Relaxed structures: TaMo3

In TaMo3, one Ta atom in 8 was replaced by Ti, Zr or W. All runs used one cell of 32 atoms, in which the atoms and the lattice relaxed.

TaMo3 (P4/nmm), relaxed in r2SCAN:
{"group": "P4/nmm", "origin": 2, "cell": {"a": 3.177, "c": 12.808}, "sites": [["Mo", "2c", 0.25, 0.25, 0.4374], ["Mo", "2c", 0.25, 0.25, 0.6824], ["Mo", "2c", 0.25, 0.25, 0.9403], ["Ta", "2c", 0.25, 0.25, 0.1888]]}

TaMo3 (P4/nmm), relaxed in PBEsol:
{"group": "P4/nmm", "origin": 2, "cell": {"a": 3.156, "c": 12.722}, "sites": [["Mo", "2c", 0.25, 0.25, 0.4374], ["Mo", "2c", 0.25, 0.25, 0.6826], ["Mo", "2c", 0.25, 0.25, 0.9401], ["Ta", "2c", 0.25, 0.25, 0.1888]]}

TaMo3 (P4/nmm), relaxed in r2SCAN+SOC:
{"group": "P4/nmm", "origin": 2, "cell": {"a": 3.177, "c": 12.807}, "sites": [["Mo", "2c", 0.25, 0.25, 0.4374], ["Mo", "2c", 0.25, 0.25, 0.6824], ["Mo", "2c", 0.25, 0.25, 0.9403], ["Ta", "2c", 0.25, 0.25, 0.1888]]}

TaMo3 (P4/nmm), relaxed in HSE06:
{"group": "P4/nmm", "origin": 2, "cell": {"a": 3.163, "c": 12.771}, "sites": [["Mo", "2c", 0.25, 0.25, 0.4374], ["Mo", "2c", 0.25, 0.25, 0.6815], ["Mo", "2c", 0.25, 0.25, 0.9408], ["Ta", "2c", 0.25, 0.25, 0.189]]}

Ti substituting for Ta in TaMo3 (P4/nmm), 1 in 8, relaxed in r2SCAN:
{"group": "I4mm", "cell": {"a": 6.345, "c": 25.577}, "sites": [["Mo", "2a", 0, 0, 0.2181], ["Mo", "2a", 0, 0, 0.3411], ["Mo", "2a", 0, 0, 0.4704], ["Mo", "2a", 0, 0, 0.7184], ["Mo", "2a", 0, 0, 0.8412], ["Mo", "2a", 0, 0, 0.9706], ["Mo", "4b", 0, 0.5, 0.2185], ["Mo", "4b", 0, 0.5, 0.3412], ["Mo", "4b", 0, 0.5, 0.4703], ["Mo", "8c", 0.2495, 0.2495, 0.03], ["Mo", "8c", 0.2496, 0.2496, 0.1587], ["Mo", "8c", 0.25, 0.25, 0.2813], ["Ta", "2a", 0, 0, 0.5944], ["Ta", "4b", 0, 0.5, 0.0944], ["Ta", "8c", 0.25, 0.25, 0.9057], ["Ti", "2a", 0, 0, 0.0945]]}

Ti substituting for Ta in TaMo3 (P4/nmm), 1 in 8, relaxed in PBEsol:
{"group": "I4mm", "cell": {"a": 6.303, "c": 25.411}, "sites": [["Mo", "2a", 0, 0, 0.2182], ["Mo", "2a", 0, 0, 0.3412], ["Mo", "2a", 0, 0, 0.4703], ["Mo", "2a", 0, 0, 0.7184], ["Mo", "2a", 0, 0, 0.8413], ["Mo", "2a", 0, 0, 0.9705], ["Mo", "4b", 0, 0.5, 0.2185], ["Mo", "4b", 0, 0.5, 0.3413], ["Mo", "4b", 0, 0.5, 0.4702], ["Mo", "8c", 0.2494, 0.2494, 0.0302], ["Mo", "8c", 0.2494, 0.2494, 0.1585], ["Mo", "8c", 0.25, 0.25, 0.2812], ["Ta", "2a", 0, 0, 0.5944], ["Ta", "4b", 0, 0.5, 0.0944], ["Ta", "8c", 0.25, 0.25, 0.9057], ["Ti", "2a", 0, 0, 0.0945]]}

Ti substituting for Ta in TaMo3 (P4/nmm), 1 in 8, relaxed in r2SCAN+SOC:
{"group": "I4mm", "cell": {"a": 6.345, "c": 25.575}, "sites": [["Mo", "2a", 0, 0, 0.2182], ["Mo", "2a", 0, 0, 0.3411], ["Mo", "2a", 0, 0, 0.4704], ["Mo", "2a", 0, 0, 0.7184], ["Mo", "2a", 0, 0, 0.8412], ["Mo", "2a", 0, 0, 0.9706], ["Mo", "4b", 0, 0.5, 0.2185], ["Mo", "4b", 0, 0.5, 0.3412], ["Mo", "4b", 0, 0.5, 0.4703], ["Mo", "8c", 0.2495, 0.2495, 0.03], ["Mo", "8c", 0.2496, 0.2496, 0.1587], ["Mo", "8c", 0.25, 0.25, 0.2812], ["Ta", "2a", 0, 0, 0.5944], ["Ta", "4b", 0, 0.5, 0.0944], ["Ta", "8c", 0.25, 0.25, 0.9057], ["Ti", "2a", 0, 0, 0.0944]]}

Ti substituting for Ta in TaMo3 (P4/nmm), 1 in 8, relaxed in HSE06:
{"group": "I4mm", "cell": {"a": 6.318, "c": 25.496}, "sites": [["Mo", "2a", 0, 0, 0.2181], ["Mo", "2a", 0, 0, 0.3406], ["Mo", "2a", 0, 0, 0.4706], ["Mo", "2a", 0, 0, 0.7184], ["Mo", "2a", 0, 0, 0.8407], ["Mo", "2a", 0, 0, 0.9709], ["Mo", "4b", 0, 0.5, 0.2185], ["Mo", "4b", 0, 0.5, 0.3407], ["Mo", "4b", 0, 0.5, 0.4706], ["Mo", "8c", 0.2495, 0.2495, 0.0297], ["Mo", "8c", 0.2495, 0.2495, 0.1592], ["Mo", "8c", 0.25, 0.25, 0.7813], ["Ta", "2a", 0, 0, 0.5945], ["Ta", "4b", 0, 0.5, 0.0945], ["Ta", "8c", 0.25, 0.25, 0.9056], ["Ti", "2a", 0, 0, 0.0946]]}

Zr substituting for Ta in TaMo3 (P4/nmm), 1 in 8, relaxed in r2SCAN:
{"group": "I4mm", "cell": {"a": 6.363, "c": 25.68}, "sites": [["Mo", "2a", 0, 0, 0.2194], ["Mo", "2a", 0, 0, 0.3414], ["Mo", "2a", 0, 0, 0.4699], ["Mo", "2a", 0, 0, 0.7187], ["Mo", "2a", 0, 0, 0.841], ["Mo", "2a", 0, 0, 0.9695], ["Mo", "4b", 0, 0.5, 0.2191], ["Mo", "4b", 0, 0.5, 0.3412], ["Mo", "4b", 0, 0.5, 0.4696], ["Mo", "8c", 0.248, 0.248, 0.6597], ["Mo", "8c", 0.2481, 0.2481, 0.5289], ["Mo", "8c", 0.2499, 0.2499, 0.2816], ["Ta", "2a", 0, 0, 0.5944], ["Ta", "4b", 0, 0.5, 0.0944], ["Ta", "8c", 0.2498, 0.2498, 0.9053], ["Zr", "2a", 0, 0, 0.0944]]}

Zr substituting for Ta in TaMo3 (P4/nmm), 1 in 8, relaxed in PBEsol:
{"group": "I4mm", "cell": {"a": 6.321, "c": 25.508}, "sites": [["Mo", "2a", 0, 0, 0.2194], ["Mo", "2a", 0, 0, 0.3415], ["Mo", "2a", 0, 0, 0.4698], ["Mo", "2a", 0, 0, 0.7188], ["Mo", "2a", 0, 0, 0.8411], ["Mo", "2a", 0, 0, 0.9694], ["Mo", "4b", 0, 0.5, 0.2191], ["Mo", "4b", 0, 0.5, 0.3413], ["Mo", "4b", 0, 0.5, 0.4696], ["Mo", "8c", 0.2482, 0.2482, 0.6596], ["Mo", "8c", 0.2483, 0.2483, 0.5291], ["Mo", "8c", 0.2499, 0.2499, 0.2816], ["Ta", "2a", 0, 0, 0.5944], ["Ta", "4b", 0, 0.5, 0.0944], ["Ta", "8c", 0.2498, 0.2498, 0.9054], ["Zr", "2a", 0, 0, 0.0944]]}

Zr substituting for Ta in TaMo3 (P4/nmm), 1 in 8, relaxed in r2SCAN+SOC:
{"group": "I4mm", "cell": {"a": 6.363, "c": 25.679}, "sites": [["Mo", "2a", 0, 0, 0.2194], ["Mo", "2a", 0, 0, 0.3414], ["Mo", "2a", 0, 0, 0.4699], ["Mo", "2a", 0, 0, 0.7187], ["Mo", "2a", 0, 0, 0.841], ["Mo", "2a", 0, 0, 0.9695], ["Mo", "4b", 0, 0.5, 0.2191], ["Mo", "4b", 0, 0.5, 0.3412], ["Mo", "4b", 0, 0.5, 0.4696], ["Mo", "8c", 0.248, 0.248, 0.6597], ["Mo", "8c", 0.2481, 0.2481, 0.5289], ["Mo", "8c", 0.2499, 0.2499, 0.2816], ["Ta", "2a", 0, 0, 0.5943], ["Ta", "4b", 0, 0.5, 0.0944], ["Ta", "8c", 0.2498, 0.2498, 0.9053], ["Zr", "2a", 0, 0, 0.0944]]}

Zr substituting for Ta in TaMo3 (P4/nmm), 1 in 8, relaxed in HSE06:
{"group": "I4mm", "cell": {"a": 6.336, "c": 25.602}, "sites": [["Mo", "2a", 0, 0, 0.2194], ["Mo", "2a", 0, 0, 0.3409], ["Mo", "2a", 0, 0, 0.4702], ["Mo", "2a", 0, 0, 0.7187], ["Mo", "2a", 0, 0, 0.8406], ["Mo", "2a", 0, 0, 0.9698], ["Mo", "4b", 0, 0.5, 0.2191], ["Mo", "4b", 0, 0.5, 0.3408], ["Mo", "4b", 0, 0.5, 0.4699], ["Mo", "8c", 0.2481, 0.2481, 0.6602], ["Mo", "8c", 0.2482, 0.2482, 0.5286], ["Mo", "8c", 0.2498, 0.2498, 0.2817], ["Ta", "2a", 0, 0, 0.5944], ["Ta", "4b", 0, 0.5, 0.0945], ["Ta", "8c", 0.2498, 0.2498, 0.9052], ["Zr", "2a", 0, 0, 0.0945]]}

W substituting for Ta in TaMo3 (P4/nmm), 1 in 8, relaxed in r2SCAN:
{"group": "I4mm", "cell": {"a": 6.349, "c": 25.559}, "sites": [["Mo", "2a", 0, 0, 0.2184], ["Mo", "2a", 0, 0, 0.3411], ["Mo", "2a", 0, 0, 0.4702], ["Mo", "2a", 0, 0, 0.7187], ["Mo", "2a", 0, 0, 0.8414], ["Mo", "2a", 0, 0, 0.9704], ["Mo", "4b", 0, 0.5, 0.2184], ["Mo", "4b", 0, 0.5, 0.3413], ["Mo", "4b", 0, 0.5, 0.4705], ["Mo", "8c", 0.2486, 0.2486, 0.1581], ["Mo", "8c", 0.2487, 0.2487, 0.0305], ["Mo", "8c", 0.2499, 0.2499, 0.7811], ["Ta", "2a", 0, 0, 0.5944], ["Ta", "4b", 0, 0.5, 0.0944], ["Ta", "8c", 0.2499, 0.2499, 0.4058], ["W", "2a", 0, 0, 0.0943]]}

W substituting for Ta in TaMo3 (P4/nmm), 1 in 8, relaxed in PBEsol:
{"group": "I4mm", "cell": {"a": 6.309, "c": 25.381}, "sites": [["Mo", "2a", 0, 0, 0.2183], ["Mo", "2a", 0, 0, 0.3412], ["Mo", "2a", 0, 0, 0.47], ["Mo", "2a", 0, 0, 0.7188], ["Mo", "2a", 0, 0, 0.8415], ["Mo", "2a", 0, 0, 0.9703], ["Mo", "4b", 0, 0.5, 0.2185], ["Mo", "4b", 0, 0.5, 0.3414], ["Mo", "4b", 0, 0.5, 0.4703], ["Mo", "8c", 0.2487, 0.2487, 0.1581], ["Mo", "8c", 0.2488, 0.2488, 0.0306], ["Mo", "8c", 0.2499, 0.2499, 0.7811], ["Ta", "2a", 0, 0, 0.5945], ["Ta", "4b", 0, 0.5, 0.0944], ["Ta", "8c", 0.2499, 0.2499, 0.4057], ["W", "2a", 0, 0, 0.0944]]}

W substituting for Ta in TaMo3 (P4/nmm), 1 in 8, relaxed in r2SCAN+SOC:
{"group": "I4mm", "cell": {"a": 6.349, "c": 25.555}, "sites": [["Mo", "2a", 0, 0, 0.2184], ["Mo", "2a", 0, 0, 0.3411], ["Mo", "2a", 0, 0, 0.4702], ["Mo", "2a", 0, 0, 0.7187], ["Mo", "2a", 0, 0, 0.8414], ["Mo", "2a", 0, 0, 0.9704], ["Mo", "4b", 0, 0.5, 0.2184], ["Mo", "4b", 0, 0.5, 0.3413], ["Mo", "4b", 0, 0.5, 0.4705], ["Mo", "8c", 0.2486, 0.2486, 0.1581], ["Mo", "8c", 0.2487, 0.2487, 0.0305], ["Mo", "8c", 0.2499, 0.2499, 0.7811], ["Ta", "2a", 0, 0, 0.5944], ["Ta", "4b", 0, 0.5, 0.0944], ["Ta", "8c", 0.2499, 0.2499, 0.4058], ["W", "2a", 0, 0, 0.0943]]}

W substituting for Ta in TaMo3 (P4/nmm), 1 in 8, relaxed in HSE06:
{"group": "I4mm", "cell": {"a": 6.323, "c": 25.48}, "sites": [["Mo", "2a", 0, 0, 0.2184], ["Mo", "2a", 0, 0, 0.3407], ["Mo", "2a", 0, 0, 0.4705], ["Mo", "2a", 0, 0, 0.7187], ["Mo", "2a", 0, 0, 0.8409], ["Mo", "2a", 0, 0, 0.9706], ["Mo", "4b", 0, 0.5, 0.2184], ["Mo", "4b", 0, 0.5, 0.3408], ["Mo", "4b", 0, 0.5, 0.4708], ["Mo", "8c", 0.2485, 0.2485, 0.1585], ["Mo", "8c", 0.2486, 0.2486, 0.0303], ["Mo", "8c", 0.2499, 0.2499, 0.7811], ["Ta", "2a", 0, 0, 0.5945], ["Ta", "4b", 0, 0.5, 0.0945], ["Ta", "8c", 0.2498, 0.2498, 0.4057], ["W", "2a", 0, 0, 0.0944]]}
